Relaxed structures: CuGaBr4

One point defect at a time was put into CuGaBr4: Ga-on-Cu antisite; Ga vacancy; Br vacancy. The perfect cell has 30 atoms. Its lattice was held, and the atoms relaxed.

A neutral Ga-on-Cu antisite in CuGaBr4 (I-4), 30-atom cell, relaxed in HSE06:
{"group": "I-4", "cell": {"a": 13.606, "c": 10.549}, "sites": [["Br", "8g", 0.0476, 0.3621, 0.1309], ["Br", "8g", 0.0494, 0.8237, 0.8432], ["Br", "8g", 0.0588, 0.3449, 0.5999], ["Br", "8g", 0.0732, 0.8533, 0.3807], ["Br", "8g", 0.2235, 0.2498, 0.8762], ["Cu", "8g", 0.0992, 0.6958, 0.4966], ["Ga", "2a", 0, 0, 0], ["Ga", "2c", 0, 0.5, 0.25], ["Ga", "8g", 0.0954, 0.2126, 0.7343]]}

A neutral Ga-on-Cu antisite in CuGaBr4 (I-4), 30-atom cell, relaxed in PBEsol:
{"group": "I-4", "cell": {"a": 12.862, "c": 10.504}, "sites": [["Br", "8g", 0.0449, 0.3516, 0.8688], ["Br", "8g", 0.056, 0.3553, 0.3952], ["Br", "8g", 0.0658, 0.8309, 0.1671], ["Br", "8g", 0.0663, 0.8532, 0.6102], ["Br", "8g", 0.2233, 0.2393, 0.1166], ["Cu", "8g", 0.1026, 0.6923, 0.5008], ["Ga", "2a", 0, 0, 0], ["Ga", "2d", 0, 0.5, 0.75], ["Ga", "8g", 0.091, 0.2095, 0.2673]]}

A neutral Ga-on-Cu antisite in CuGaBr4 (I-4), 30-atom cell, relaxed in r2SCAN:
{"group": "I-4", "cell": {"a": 12.976, "c": 10.63}, "sites": [["Br", "8g", 0.0442, 0.3527, 0.8672], ["Br", "8g", 0.0562, 0.3545, 0.3928], ["Br", "8g", 0.0654, 0.8329, 0.1716], ["Br", "8g", 0.0681, 0.8529, 0.61], ["Br", "8g", 0.2201, 0.2373, 0.1172], ["Cu", "8g", 0.1031, 0.6913, 0.4997], ["Ga", "2a", 0, 0, 0], ["Ga", "2d", 0, 0.5, 0.75], ["Ga", "8g", 0.0905, 0.2089, 0.2682]]}

A neutral Ga vacancy in CuGaBr4 (I-4), 30-atom cell, spin-polarized, relaxed in HSE06:
{"group": "I-4", "cell": {"a": 13.606, "c": 10.549}, "sites": [["Br", "8g", 0.0349, 0.3524, 0.6206], ["Br", "8g", 0.0383, 0.8692, 0.8692], ["Br", "8g", 0.0468, 0.8361, 0.3738], ["Br", "8g", 0.0747, 0.3459, 0.132], ["Br", "8g", 0.2353, 0.7473, 0.6258], ["Cu", "2d", 0, 0.5, 0.75], ["Cu", "8g", 0.1311, 0.1882, 0.2174], ["Ga", "8g", 0.0966, 0.7061, 0.4982]]}

A neutral Ga vacancy in CuGaBr4 (I-4), 30-atom cell, spin-polarized, relaxed in PBEsol:
{"group": "I-4", "cell": {"a": 12.862, "c": 10.504}, "sites": [["Br", "8g", 0.0363, 0.8822, 0.1349], ["Br", "8g", 0.0404, 0.3471, 0.3713], ["Br", "8g", 0.0525, 0.8401, 0.6256], ["Br", "8g", 0.0573, 0.3457, 0.8752], ["Br", "8g", 0.2478, 0.7501, 0.3729], ["Cu", "2c", 0, 0.5, 0.25], ["Cu", "8g", 0.107, 0.1866, 0.7549], ["Ga", "8g", 0.1033, 0.6995, 0.4981]]}

A neutral Ga vacancy in CuGaBr4 (I-4), 30-atom cell, spin-polarized, relaxed in r2SCAN:
{"group": "I-4", "cell": {"a": 12.976, "c": 10.63}, "sites": [["Br", "8g", 0.0394, 0.8622, 0.1245], ["Br", "8g", 0.0417, 0.3485, 0.3756], ["Br", "8g", 0.0475, 0.8419, 0.628], ["Br", "8g", 0.0639, 0.3505, 0.8701], ["Br", "8g", 0.2434, 0.7484, 0.3777], ["Cu", "2c", 0, 0.5, 0.25], ["Cu", "8g", 0.1203, 0.1876, 0.7683], ["Ga", "8g", 0.0976, 0.704, 0.502]]}

A neutral Br vacancy in CuGaBr4 (I-4), 30-atom cell, spin-polarized, relaxed in HSE06:
29
Lattice="9.1271 3.0424 5.2743 -3.0424 9.1271 5.2743 -9.1271 -3.0424 5.2743" pbc="T T T"
Ga -3 -0.033 2.638
Br -4.443 1.25 4.026
Br 1.744 1.436 4.008
Br -1.766 4.656 3.978
Cu -3.574 3.309 4.78
Cu -9.047 -2.988 5.307
Cu 3.083 3.101 5.314
Br -7.471 1.704 6.581
Br 4.739 1.697 6.553
Br -4.665 4.426 6.62
Br 1.506 4.409 6.614
Br 7.525 4.399 6.65
Br -1.447 7.768 6.681
Ga -0.011 2.938 7.836
Ga -6.073 3.028 7.917
Ga -0.003 9.114 7.954
Br -4.684 1.621 9.185
Br 4.785 10.614 9.232
Br 1.422 1.598 9.28
Br -7.401 4.438 9.25
Br -1.333 4.422 9.261
Br -4.723 7.7 9.272
Br 1.348 7.71 9.272
Cu -0.014 6.033 10.498
Cu -6.095 6.083 10.562
Br -4.449 4.779 11.899
Br -7.716 7.396 11.892
Br -1.556 7.434 11.896
Ga -3.029 6.15 13.177

A neutral Br vacancy in CuGaBr4 (I-4), 30-atom cell, spin-polarized, relaxed in PBEsol:
29
Lattice="8.6281 2.876 5.2522 -2.876 8.6281 5.2522 -8.6281 -2.876 5.2522" pbc="T T T"
Ga -2.825 -0.039 2.636
Br -4.291 1.208 4.044
Br 1.554 1.396 4.008
Br -1.521 4.364 3.969
Cu -3.355 3.172 4.802
Cu -8.556 -2.839 5.282
Cu 2.924 2.946 5.287
Br -7.093 1.504 6.529
Br 4.433 1.5 6.522
Br -4.353 4.303 6.592
Br 1.439 4.273 6.559
Br 7.155 4.256 6.594
Br -1.407 7.225 6.624
Ga -0.098 2.759 7.753
Ga -5.736 2.862 7.886
Ga -0.003 8.606 7.913
Br -4.308 1.492 9.163
Br 1.407 1.473 9.215
Br -7.104 4.239 9.216
Br -4.341 7.22 9.245
Br 1.39 7.237 9.235
Br 4.41 10.051 9.219
Br -1.383 4.232 9.255
Cu -5.743 5.736 10.526
Cu -0.023 5.723 10.482
Br -7.258 7.091 11.817
Br -1.457 7.134 11.822
Br -4.255 4.376 11.854
Ga -2.871 5.791 13.129

A neutral Br vacancy in CuGaBr4 (I-4), 30-atom cell, spin-polarized, relaxed in r2SCAN:
29
Lattice="8.7043 2.9014 5.3149 -2.9014 8.7043 5.3149 -8.7043 -2.9014 5.3149" pbc="T T T"
Ga -2.856 -0.035 2.669
Br 1.573 1.389 4.041
Br -1.55 4.434 4.009
Br -4.321 1.228 4.058
Cu -3.383 3.203 4.861
Cu -8.625 -2.857 5.344
Cu 2.943 2.964 5.36
Br -7.146 1.526 6.634
Br 4.486 1.52 6.625
Br -4.398 4.315 6.69
Br 1.425 4.285 6.655
Br 7.202 4.28 6.69
Br -1.401 7.304 6.714
Ga -0.091 2.772 7.853
Ga -5.784 2.882 7.985
Ga -0.003 8.681 8.011
Br -4.364 1.513 9.268
Br 1.411 1.504 9.314
Br -1.374 4.247 9.337
Br -7.152 4.259 9.315
Br 1.391 7.317 9.333
Br 4.464 10.142 9.294
Br -4.401 7.321 9.36
Cu -0.018 5.757 10.594
Cu -5.798 5.785 10.652
Br -4.268 4.433 12.003
Br -7.337 7.139 11.977
Br -1.475 7.182 11.966
Ga -2.89 5.853 13.278
